Relaxed structures: In2GaAsSb2

In In2GaAsSb2, every Sb atom was replaced by P or Bi. Each began in the structure of In2GaAsSb2, and the atoms and the lattice relaxed within its symmetry.

In2GaAsSb2 (Cm), relaxed in r2SCAN (VASP):
{"group": "Cm", "cell": {"a": 6.428, "b": 5.646, "c": 8.383, "beta": 103.13}, "sites": [["As", "2a", 0.3146, 0, 0.316], ["Ga", "2a", 0.4382, 0, 0.9362], ["In", "2a", 0.0996, 0, 0.5714], ["In", "2a", 0.2322, 0.5, 0.2572], ["Sb", "2a", 0.0266, 0, 0.9964], ["Sb", "2a", 0.1388, 0.5, 0.6727]]}

In2GaAsSb2 (Cm), relaxed in PBEsol (VASP):
{"group": "Cm", "cell": {"a": 6.394, "b": 5.603, "c": 8.249, "beta": 103.71}, "sites": [["As", "2a", 0.3226, 0, 0.3237], ["Ga", "2a", 0.4288, 0, 0.9282], ["In", "2a", 0.0954, 0, 0.5747], ["In", "2a", 0.2341, 0.5, 0.254], ["Sb", "2a", 0.019, 0, 0.9982], ["Sb", "2a", 0.1501, 0.5, 0.6711]]}

In2GaAsP2 (Cm), unstable to distortion according to a learned potential, relaxed in r2SCAN (VASP):
{"group": "Cm", "cell": {"a": 6.66, "b": 5.059, "c": 8.145, "beta": 91.5}, "sites": [["As", "2a", 0.1711, 0, 0.2508], ["Ga", "2a", 0.0921, 0.5, 0.9354], ["In", "2a", 0.048, 0, 0.6529], ["In", "2a", 0.064, 0.5, 0.3143], ["P", "2a", 0.1595, 0.5, 0.6315], ["P", "2a", 0.2152, 0, 0.9651]]}

In2GaAsP2 (Cm), unstable to distortion according to a learned potential, relaxed in PBEsol (VASP):
{"group": "Cm", "cell": {"a": 6.539, "b": 5.054, "c": 8.062, "beta": 91.79}, "sites": [["As", "2a", 0.1528, 0, 0.2498], ["Ga", "2a", 0.1027, 0.5, 0.9382], ["In", "2a", 0.0519, 0.5, 0.3166], ["In", "2a", 0.0579, 0, 0.6501], ["P", "2a", 0.1644, 0.5, 0.6317], ["P", "2a", 0.2204, 0, 0.9636]]}

In2GaAsBi2 (Cm), relaxed in PBEsol (VASP):
{"group": "Cm", "cell": {"a": 6.538, "b": 5.715, "c": 8.477, "beta": 103.9}, "sites": [["As", "2a", 0.3251, 0, 0.3232], ["Bi", "2a", 0.0231, 0, 0.0015], ["Bi", "2a", 0.1421, 0.5, 0.6704], ["Ga", "2a", 0.4311, 0, 0.9322], ["In", "2a", 0.099, 0, 0.5634], ["In", "2a", 0.2297, 0.5, 0.2592]]}

In2GaAsBi2 (Cm), held on the lattice of In2GaAsSb2, relaxed in r2SCAN (VASP):
{"group": "Cm", "cell": {"a": 6.428, "b": 5.644, "c": 8.38, "beta": 103.16}, "sites": [["As", "2a", 0.3223, 0, 0.3215], ["Bi", "2a", 0.0243, 0, 0.9985], ["Bi", "2a", 0.1392, 0.5, 0.6703], ["Ga", "2a", 0.4382, 0, 0.9378], ["In", "2a", 0.0953, 0, 0.5627], ["In", "2a", 0.2307, 0.5, 0.2592]]}

In2GaAsBi2 (Cm), held on the lattice of In2GaAsSb2, relaxed in PBEsol (VASP):
{"group": "Cm", "cell": {"a": 6.394, "b": 5.603, "c": 8.249, "beta": 103.7}, "sites": [["As", "2a", 0.3271, 0, 0.3251], ["Bi", "2a", 0.0192, 0, 0.0017], ["Bi", "2a", 0.1473, 0.5, 0.6691], ["Ga", "2a", 0.4291, 0, 0.9302], ["In", "2a", 0.0957, 0, 0.5661], ["In", "2a", 0.2316, 0.5, 0.2578]]}
